Tetragonal PtAg4 from first principles

The starting structure is a calculated one from the Alexandria database (agm003194907).

The geometry is from r2SCAN (our DFT code, 500 eV cutoff) under symmetry constraints. Single-point runs followed with RPA@r2SCAN (VASP). Values from PBEsol (our DFT code) and the machine-learned potential PET-OMat-S follow a separate relaxation.

Computing times, on virtual CPUs of a shared AMD EPYC server
Method | k-points | One run
r2SCAN (our DFT code) | 11×11×11 | 70 s on 1 CPU
r2SCAN (VASP) | 11×11×11 | not given
PBEsol (our DFT code) | 11×11×11 | 47 s on 1 CPU
r2SCAN+D3(BJ) (our DFT code) | 11×11×11 | 38 s on 1 CPU
HSE06 (our DFT code) | 9×9×9 | 34 s on 8 CPUs
RPA@r2SCAN (VASP) | n/a | not given
PET-OMat-S | n/a | under 1 s on 1 CPU
One run is the wall time to compute the 5-atom cell from scratch, at fixed geometry with those k-points, plus any analysis of its bands, orbitals and charges, which differs between methods. The RPA's time for a cell covers about twenty starts of its program, on the primitive cell and several k-meshes, which count as one run.

The RPA's numerical error is about 5 meV per atom in a crystal with a clear gap and 15 in one without, or at times three times that, so it doesn't resolve smaller differences. The density of states is a broadened average over interpolated bands, and can be 20% or more from the value at the Fermi level itself.

The crystal is tetragonal, I4/m (No. 87), with a = 6.393 Å, c = 4.104 Å. Its sites are Ag 8h (0.202, 0.398, 0); Pt 2a (0, 0, 0).

Formation energy (eV/atom): r2SCAN gives −0.018, PBEsol gives 0.010, RPA@r2SCAN gives 0.000, PET-OMat-S gives −0.008
Volume per atom (Å³): r2SCAN gives 16.77, PBEsol gives 16.22, PET-OMat-S gives 17.21
Bulk modulus (GPa): PET-OMat-S gives 110
Density of states within 0.4 eV of E_F (states/eV per atom): r2SCAN gives 0.26, PBEsol gives 0.29

It has no band gap in r2SCAN. It has none in HSE06 either.

At 0 K, PET-OMat-S finds no imaginary vibration in a supercell of 40 atoms.